Relaxed structures: IrBiO4

One point defect at a time was put into IrBiO4: Ir vacancy; Bi vacancy; Ir-on-Bi antisite. The perfect cell has 36 atoms. Its lattice was held, and the atoms relaxed.

IrBiO4 (P-1), relaxed in r2SCAN:
{"group": "P-1", "cell": {"a": 4.813, "b": 5.327, "c": 6.469, "alpha": 104.89, "beta": 111.84, "gamma": 90.0}, "sites": [["Bi", "2i", 0.2546, 0.7501, 0.0001], ["Ir", "1b", 0, 0, 0.5], ["Ir", "1h", 0.5, 0.5, 0.5], ["O", "2i", 0.1363, 0.6708, 0.3821], ["O", "2i", 0.2459, 0.1707, 0.3819], ["O", "2i", 0.3088, 0.0353, 0.8089], ["O", "2i", 0.4999, 0.5352, 0.8088]]}

IrBiO4 (P-1), relaxed in PBEsol:
{"group": "P-1", "cell": {"a": 4.809, "b": 5.299, "c": 6.421, "alpha": 74.54, "beta": 68.01, "gamma": 90.0}, "sites": [["Bi", "2i", 0.2463, 0.7501, 0.9999], ["Ir", "1b", 0, 0, 0.5], ["Ir", "1h", 0.5, 0.5, 0.5], ["O", "2i", 0.1331, 0.6672, 0.6228], ["O", "2i", 0.244, 0.1671, 0.623], ["O", "2i", 0.3076, 0.0366, 0.1905], ["O", "2i", 0.4986, 0.4636, 0.8093]]}

A neutral Ir vacancy in IrBiO4 (P-1), 36-atom cell, relaxed in r2SCAN:
{"group": "P-1", "cell": {"a": 7.179, "b": 7.247, "c": 9.377, "alpha": 91.6, "beta": 112.39, "gamma": 98.78}, "sites": [["Bi", "2i", 0.0861, 0.1655, 0.169], ["Bi", "2i", 0.2565, 0.5289, 0.506], ["Bi", "2i", 0.4137, 0.8429, 0.8233], ["Ir", "1b", 0, 0, 0.5], ["Ir", "2i", 0.1704, 0.3327, 0.8373], ["Ir", "2i", 0.3299, 0.6728, 0.1659], ["O", "2i", 0.0133, 0.2382, 0.6193], ["O", "2i", 0.0727, 0.5636, 0.1841], ["O", "2i", 0.0828, 0.1126, 0.9282], ["O", "2i", 0.1067, 0.8737, 0.6904], ["O", "2i", 0.2042, 0.7581, 0.9627], ["O", "2i", 0.2447, 0.085, 0.5059], ["O", "2i", 0.2657, 0.5458, 0.7498], ["O", "2i", 0.3064, 0.4392, 0.0496], ["O", "2i", 0.3351, 0.901, 0.2449], ["O", "2i", 0.4074, 0.2265, 0.8519], ["O", "2i", 0.4373, 0.779, 0.6112], ["O", "2i", 0.4514, 0.572, 0.3594]]}

A neutral Ir vacancy in IrBiO4 (P-1), 36-atom cell, relaxed in PBEsol:
{"group": "P-1", "cell": {"a": 7.153, "b": 7.156, "c": 9.351, "alpha": 112.48, "beta": 91.36, "gamma": 98.36}, "sites": [["Bi", "2i", 0.0269, 0.757, 0.0079], ["Bi", "2i", 0.3429, 0.9181, 0.3303], ["Bi", "2i", 0.3441, 0.3937, 0.3163], ["Ir", "1e", 0.5, 0.5, 0], ["Ir", "2i", 0.1713, 0.3266, 0.6598], ["Ir", "2i", 0.1755, 0.8231, 0.6603], ["O", "2i", 0.0435, 0.7623, 0.252], ["O", "2i", 0.0713, 0.5724, 0.6854], ["O", "2i", 0.0741, 0.1928, 0.4423], ["O", "2i", 0.0831, 0.9518, 0.859], ["O", "2i", 0.2466, 0.6922, 0.4583], ["O", "2i", 0.2597, 0.4792, 0.8826], ["O", "2i", 0.2733, 0.951, 0.1213], ["O", "2i", 0.2755, 0.0841, 0.6412], ["O", "2i", 0.3754, 0.6121, 0.1905], ["O", "2i", 0.3919, 0.4067, 0.5667], ["O", "2i", 0.4149, 0.2592, 0.0107], ["O", "2i", 0.416, 0.8323, 0.7365]]}

A neutral Bi vacancy in IrBiO4 (P-1), 36-atom cell, relaxed in r2SCAN:
35
Lattice="4.5006 -2.4064 5.1455 -1.5045 4.8128 5.1099 -7.5097 -2.4064 5.0744" pbc="T T T"
O 1.245 -0.253 3.443
Bi -1.14 1.209 3.824
O -3.538 -0.27 4.254
O -0.282 2.878 4.877
O -0.32 -1.892 4.976
Ir 1.49 -1.17 5.141
O -2.717 1.959 5.263
O -5.444 -2.182 5.989
O 0.517 0.31 5.987
Bi -1.848 3.684 6.222
Bi -1.892 -1.358 6.628
O 1.626 -2.082 6.849
O -4.306 0.27 6.797
O -7.033 -0.469 7.433
O -1.032 2.037 7.453
O -1.043 -3.011 7.556
Ir 0.734 -3.595 7.696
Ir -5.228 -1.229 7.653
Ir 0.747 1.247 7.683
O -3.425 2.981 7.825
O -3.585 -2.021 7.925
O 2.535 0.474 7.863
O -0.228 -0.261 8.514
O -6.074 2.063 8.498
Bi -2.618 1.339 8.897
O -5.024 -0.297 9.352
O 0.87 2.119 9.385
O -1.71 -1.947 9.998
Ir -0.044 -1.211 10.229
Ir -5.989 1.209 10.189
O -4.278 -2.915 10.417
O -4.199 1.937 10.427
O -0.893 0.3 11.099
Bi -3.402 -1.273 11.416
O -5.832 0.236 11.825

A neutral Bi vacancy in IrBiO4 (P-1), 36-atom cell, relaxed in PBEsol:
35
Lattice="4.4309 -2.4045 5.0745 -1.5224 4.809 5.0754 -7.4758 -2.4045 5.0764" pbc="T T T"
O 1.205 -0.254 3.393
Bi -1.157 1.159 3.798
O -3.516 -0.269 4.251
O -0.312 2.873 4.833
O -0.344 -1.889 4.923
Ir 1.447 -1.168 5.091
O -2.73 1.95 5.239
O 0.454 0.307 5.919
O -5.459 -2.192 5.962
Bi -1.876 3.722 6.166
Bi -1.915 -1.31 6.564
O 1.604 -2.08 6.802
O -4.284 0.265 6.776
O -7.021 -0.478 7.415
O -1.066 2.033 7.39
O -1.08 -2.994 7.486
Ir 0.685 -3.595 7.624
Ir -5.227 -1.23 7.619
Ir 0.693 1.245 7.614
O 2.46 0.473 7.794
O -3.443 2.969 7.772
O -3.577 -2.016 7.885
O -0.311 -0.255 8.435
O -6.096 2.056 8.438
Bi -2.649 1.289 8.838
O -5.006 -0.292 9.314
O 0.823 2.113 9.325
O -1.774 -1.952 9.93
Ir -0.106 -1.209 10.144
Ir -6.002 1.203 10.135
O -4.299 -2.901 10.375
O -4.224 1.93 10.358
O -0.996 0.302 10.986
Bi -3.436 -1.22 11.364
O -5.821 0.23 11.771

A neutral Ir-on-Bi antisite in IrBiO4 (P-1), 36-atom cell, relaxed in r2SCAN:
36
Lattice="4.5006 -2.4064 5.1455 -1.5045 4.8128 5.1099 -7.5097 -2.4064 5.0744" pbc="T T T"
O 1.278 -0.264 3.451
Bi -1.122 1.172 3.845
O -3.553 -0.263 4.257
O -0.255 -2.006 4.946
O -0.302 2.837 4.902
Ir 1.551 -1.211 5.108
Ir -4.498 1.224 5.123
O -2.696 1.954 5.283
O -5.522 -2.189 5.92
O 0.499 0.229 6
Bi -1.8 -1.276 6.29
Bi -1.85 3.654 6.28
O 1.696 -2.142 6.808
O -4.225 0.235 6.816
O -7.083 -0.482 7.478
O -1.04 2.001 7.464
O -1.176 -2.912 7.623
Ir -5.272 -1.229 7.63
Ir 0.711 -3.593 7.72
O -3.578 -2.155 7.661
Ir 0.732 1.202 7.681
O -3.456 2.938 7.827
O 2.523 0.398 7.865
O -6.222 2.099 8.484
O -0.253 -0.253 8.57
Bi -2.666 1.234 8.819
Ir -2.66 -2.994 9.013
O -5.023 -0.294 9.315
O 1.007 2.154 9.336
Ir -6.01 1.175 10.169
O -4.13 -2.852 10.345
O -1.73 -2.037 10.279
O -4.184 1.906 10.347
O -0.994 0.255 11.143
Bi -3.418 -1.113 11.747
O -5.773 0.194 11.837

A neutral Ir-on-Bi antisite in IrBiO4 (P-1), 36-atom cell, relaxed in PBEsol:
36
Lattice="4.4309 -2.4045 5.0745 -1.5224 4.809 5.0754 -7.4758 -2.4045 5.0764" pbc="T T T"
O 1.216 -0.27 3.391
Bi -1.138 1.125 3.803
O -3.521 -0.269 4.266
O -0.327 2.831 4.848
O -0.281 -1.995 4.907
Ir 1.507 -1.207 5.056
Ir -4.487 1.223 5.109
O -2.7 1.941 5.258
O -5.54 -2.187 5.878
O 0.445 0.233 5.927
Bi -1.835 -1.233 6.244
Bi -1.871 3.691 6.219
O 1.66 -2.129 6.764
O -4.2 0.233 6.8
O -7.07 -0.489 7.44
O -1.075 1.992 7.395
Ir 0.659 -3.587 7.648
O -1.218 -2.92 7.582
O -3.599 -2.153 7.616
Ir -5.277 -1.232 7.594
Ir 0.678 1.199 7.611
O 2.449 0.403 7.786
O -3.47 2.949 7.784
O -6.23 2.09 8.432
O -0.329 -0.256 8.486
Bi -2.698 1.203 8.76
Ir -2.689 -3.015 8.961
O -5.013 -0.301 9.278
O 0.96 2.149 9.269
Ir -6.022 1.166 10.118
O -1.773 -2.029 10.215
O -4.153 -2.858 10.274
O -4.209 1.889 10.299
O -1.078 0.264 11.036
Bi -3.448 -1.051 11.695
O -5.773 0.196 11.791
